Ba2PbTe3 (P-3m1)

Ba2PbTe3 was modelled from Ba2SnTe3 (P-3m1) by replacing Sn by Pb.

How was it computed?
Structure relaxed by HSE06 in the program VASP. Also run on that structure: rSCAN (GPAW). Relaxed separately: r2SCAN (VASP) and the machine-learned potential PET-OMat-S.

Computing times, on virtual CPUs of a shared AMD EPYC server
Method | k-points | One run
HSE06 (VASP) | 3×3×1 | not given
r2SCAN (VASP) | 6×6×2 | not given
rSCAN (GPAW) | 6×6×2 | 4.6 min on 2 CPUs
mBEEF (VASP) | 6×6×2 | not given
r2SCAN0 (VASP) | 4×4×1 | not given
PET-OMat-S | n/a | under 1 s on 1 CPU
One run is the wall time to compute the 6-atom cell from scratch, at fixed geometry with those k-points, plus any analysis of its bands, orbitals and charges, which differs between methods. Semilocal runs correct the energies, forces and stresses of HSE06 (VASP) for a coarse k-mesh, and a single run's time leaves them out.

Spin-orbit coupling is left out of the properties listed below, though the crystal holds Pb and Te. The HSE06 k-mesh is coarse, which can put its gap about 0.1 eV off.

Where are the atoms?
The crystal is trigonal, P-3m1 (No. 164), with a = 4.861 Å, c = 11.875 Å. Its sites are Pb 1a (0, 0, 0); Te 1b (0, 0, 1/2), 2d (2/3, 1/3, 0.1509); Ba 2d (1/3, 2/3, 0.3253). Ba has 6 Te at 3.49 Å.

What does the calculation predict?
Property | HSE06 | r2SCAN | PET-OMat-S | rSCAN
Band gap (eV) | 2.30 | 2.05 | n/a | 1.99
Formation energy (eV/atom) | −1.500 | −1.560 | −1.318 | n/a
Volume per atom (Å³) | 40.51 | 40.92 | 41.44 | n/a
Bulk modulus (GPa) | 34 | 34 | 31 | n/a
Harmonic-mean electron mass (m_e) | n/a | 0.296 | n/a | n/a
Harmonic-mean hole mass (m_e) | n/a | 0.58 | n/a | n/a
Shear modulus (GPa) | 19 | 19 | 17 | n/a
Debye temperature from elasticity (K) | 172 | 173 | 165 | n/a
Highest TO phonon at Γ (cm⁻¹) | n/a | n/a | 117 | n/a

In HSE06 the gap is direct. r2SCAN0 typically makes a semiconductor's gap 0.7 eV too wide. The hybrid r2SCAN0 in the program VASP disagrees on the band gap, giving 3.14 eV.

What is known of its stability?
At 0 K, PBEsol in the program GPAW finds no imaginary vibration at the zone centre.